Computed properties of FePb3SeTe3 (R3m)

This crystal was modelled from SnGe3SeTe3 (R3m; itself made from GeTe by substitution) by replacing Ge by Pb, then replacing Sn by Fe.

We optimised the atoms and lattice with plane-wave r2SCAN in our DFT code, keeping the symmetry. For comparison we relaxed it with PBEsol (our DFT code) and the machine-learned potential SevenNet-l3i5.

Computing times, on virtual CPUs of a shared AMD EPYC server
Method | k-points | One run
r2SCAN (our DFT code) | 9×9×9 | 1.8 min on 6 CPUs
r2SCAN (VASP) | 9×9×9 | not given
PBEsol (our DFT code) | 9×9×9 | 2.2 min on 2 CPUs
r2SCAN+rVV10 (our DFT code) | 9×9×9 | 2.6 min on 4 CPUs
HSE06 (VASP) | 5×5×5 | not given
SevenNet-l3i5 | n/a | under 1 s on 1 CPU
PBEsol+DMFT (w2dynamics) | 10×10×10 | not given
One run is the wall time to compute the 8-atom cell from scratch, at fixed geometry with those k-points, plus any analysis of its bands, orbitals and charges, which differs between methods. DMFT's k-points and times are for primitive cells, which can have fewer atoms, and one run covers its bands and all the iterations of its loop.

The density of states is a broadened average over interpolated bands, and can be 20% or more from the value at the Fermi level itself. Bulk FePb3SeTe3 was computed with parallel spins. At its relaxed geometry under PBEsol, the lower of two antiparallel starts ends about 75 meV per magnetic atom lower, so the moment, gap and stability given are not the ground state's. A review of the runs doubts the band gap and density of states from r2SCAN (our DFT code) and r2SCAN+rVV10 (our DFT code), as the run may have ended in a false, metastable or unconverged electronic or spin state.

The crystal is trigonal (R3m). Its primitive cell in fractional coordinates:
a, b, c = 4.378, 4.378, 14.736 Å; α, β, γ = 90°, 98.54°, 120°
Pb 0.9918 0.9959 0.9877
Pb 0.0029 0.5015 0.5044
Pb 0.508 0.754 0.2621
Se 0.2556 0.1278 0.3834
Fe 0.4974 0.2487 0.7461
Te 0.231 0.6155 0.8465
Te 0.7638 0.8819 0.6458
Te 0.7494 0.3747 0.1241

At 0 K, SevenNet-l3i5 finds no imaginary vibration in a supercell of 32 atoms.

Property | r2SCAN | PBEsol | SevenNet-l3i5
Formation energy (eV/atom) | −0.331 | −0.173 | −0.217
Spin moment per atom (μB) | 0.50 | 0.49 | n/a
Volume per atom (Å³) | 30.12 | 28.60 | 30.50
Bulk modulus (GPa) | n/a | n/a | 36
Density of states at E_F (states/eV per atom) | 0.42 | 0.67 | n/a

It has no band gap in r2SCAN, and the states at the Fermi level are mainly Fe d. The hybrid HSE06 in our DFT code has no result, as its electronic state failed the program's own checks. Dynamical mean-field theory (PBEsol+DMFT in w2dynamics; U = 6.6 eV and J = 0.82 eV on Fe d; a static U of 3 eV on Se p and 2 eV on Te p) describes the paramagnet at 600 K. Such results depend on U and J, and some true Mott insulators stay metals. The paramagnet is a bad metal, in which d electrons of Fe scatter too strongly to form quasiparticles, so it has no mass enhancement. It has unscreened d moments of up to 3.1 μB.